Relaxed structures: ZrNiAuAl

The outermost plane of Au on both faces of a (10-10) film of ZrNiAuAl was replaced by Cu, Zn or Pd. The film has 24 atoms in its cell. They relaxed, at the in-plane lattice that an earlier step gave it.

A (10-10) film of ZrNiAuAl, about 11 Å thick, relaxed in PBEsol:
24
Lattice="4.2493 0 0 0 8.2998 0 0 0 22.8133" pbc="T T F"
Au 0 5.092 6.509
Zr 0 1.874 6.712
Ni 0 7.606 6.831
Al 2.125 3.872 7.389
Al 2.125 0.027 7.776
Ni 0 0.666 9.01
Au 0 3.346 8.981
Zr 0 6.409 9.004
Au 2.125 4.921 10.083
Zr 2.125 1.915 10.226
Ni 2.125 7.667 10.21
Al 0 0 11.407
Al 0 4.15 11.407
Ni 2.125 0.633 12.604
Zr 2.125 6.385 12.588
Au 2.125 3.379 12.73
Zr 0 1.891 13.81
Au 0 4.954 13.833
Ni 0 7.633 13.804
Al 2.125 8.273 15.037
Al 2.125 4.428 15.425
Ni 0 0.694 15.983
Zr 0 6.426 16.101
Au 0 3.208 16.304

A (10-10) film of ZrNiAuAl, about 11 Å thick, relaxed in r2SCAN:
24
Lattice="4.2493 0 0 0 8.2998 0 0 0 22.8133" pbc="T T F"
Au 0 5.105 6.439
Zr 0 1.885 6.673
Ni 0 7.614 6.79
Al 2.125 3.893 7.353
Al 2.125 0.041 7.752
Ni 0 0.665 8.993
Au 0 3.355 8.958
Zr 0 6.416 8.967
Au 2.125 4.929 10.082
Zr 2.125 1.914 10.215
Ni 2.125 7.672 10.197
Al 0 0 11.407
Al 0 4.15 11.407
Ni 2.125 0.628 12.616
Zr 2.125 6.386 12.598
Au 2.125 3.371 12.732
Zr 0 1.884 13.846
Ni 0 7.635 13.82
Au 0 4.945 13.855
Al 2.125 8.259 15.062
Al 2.125 4.407 15.461
Ni 0 0.685 16.023
Zr 0 6.415 16.141
Au 0 3.195 16.374

A (10-10) film of ZrNiAuAl, about 11 Å thick, with Zn for the outermost Au, relaxed in PBEsol:
24
Lattice="4.2493 0 0 0 8.2998 0 0 0 22.7955" pbc="T T F"
Zn 0 5.047 6.519
Zr 0 1.796 6.693
Ni 0 7.486 6.869
Al 2.125 3.614 7.417
Al 2.125 0.027 7.766
Au 0 3.39 8.94
Ni 0 0.67 9.016
Zr 0 6.433 9.049
Au 2.125 4.928 10.078
Zr 2.125 1.918 10.212
Ni 2.125 7.67 10.214
Al 0 0 11.398
Al 0 4.15 11.398
Ni 2.125 0.63 12.581
Zr 2.125 6.382 12.583
Au 2.125 3.372 12.717
Zr 0 1.867 13.746
Ni 0 7.63 13.779
Au 0 4.91 13.856
Al 2.125 8.273 15.03
Al 2.125 4.686 15.378
Ni 0 0.813 15.926
Zr 0 6.504 16.103
Zn 0 3.253 16.276

A (10-10) film of ZrNiAuAl, about 11 Å thick, with Zn for the outermost Au, relaxed in r2SCAN:
24
Lattice="4.2493 0 0 0 8.2998 0 0 0 22.7955" pbc="T T F"
Zn 0 5.039 6.463
Zr 0 1.807 6.647
Ni 0 7.48 6.828
Al 2.125 3.621 7.384
Al 2.125 0.043 7.737
Au 0 3.403 8.916
Ni 0 0.666 8.999
Zr 0 6.439 9.011
Au 2.125 4.937 10.089
Zr 2.125 1.914 10.191
Ni 2.125 7.674 10.204
Al 0 0 11.398
Al 0 4.15 11.398
Ni 2.125 0.626 12.592
Zr 2.125 6.386 12.604
Au 2.125 3.363 12.707
Zr 0 1.861 13.785
Ni 0 7.634 13.797
Au 0 4.896 13.879
Al 2.125 8.257 15.059
Al 2.125 4.679 15.412
Ni 0 0.82 15.967
Zr 0 6.493 16.148
Zn 0 3.261 16.332

A (10-10) film of ZrNiAuAl, about 11 Å thick, with Pd for the outermost Au, relaxed in PBEsol:
24
Lattice="4.2493 0 0 0 8.2998 0 0 0 22.7955" pbc="T T F"
Pd 0 5.082 6.587
Zr 0 1.867 6.732
Ni 0 7.617 6.793
Al 2.125 4.051 7.416
Al 2.125 8.293 7.747
Au 0 3.391 8.937
Ni 0 0.684 9
Zr 0 6.387 8.967
Au 2.125 4.934 10.115
Zr 2.125 1.91 10.181
Ni 2.125 7.671 10.197
Al 0 0 11.398
Al 0 4.15 11.398
Ni 2.125 0.629 12.599
Zr 2.125 6.39 12.615
Au 2.125 3.366 12.68
Zr 0 1.913 13.828
Ni 0 7.615 13.796
Au 0 4.909 13.858
Al 2.125 0.006 15.048
Al 2.125 4.248 15.379
Ni 0 0.683 16.002
Zr 0 6.433 16.064
Pd 0 3.218 16.208

A (10-10) film of ZrNiAuAl, about 11 Å thick, with Pd for the outermost Au, relaxed in r2SCAN:
24
Lattice="4.2493 0 0 0 8.2998 0 0 0 22.7955" pbc="T T F"
Pd 0 5.091 6.527
Zr 0 1.869 6.689
Ni 0 7.619 6.755
Al 2.125 4.064 7.384
Al 2.125 0.001 7.722
Au 0 3.395 8.914
Zr 0 6.392 8.937
Ni 0 0.683 8.98
Au 2.125 4.938 10.111
Zr 2.125 1.908 10.171
Ni 2.125 7.676 10.184
Al 0 0 11.398
Al 0 4.15 11.398
Ni 2.125 0.624 12.611
Zr 2.125 6.392 12.624
Au 2.125 3.362 12.684
Ni 0 7.617 13.815
Zr 0 1.908 13.858
Au 0 4.905 13.882
Al 2.125 8.299 15.074
Al 2.125 4.235 15.412
Ni 0 0.681 16.04
Zr 0 6.43 16.107
Pd 0 3.209 16.269
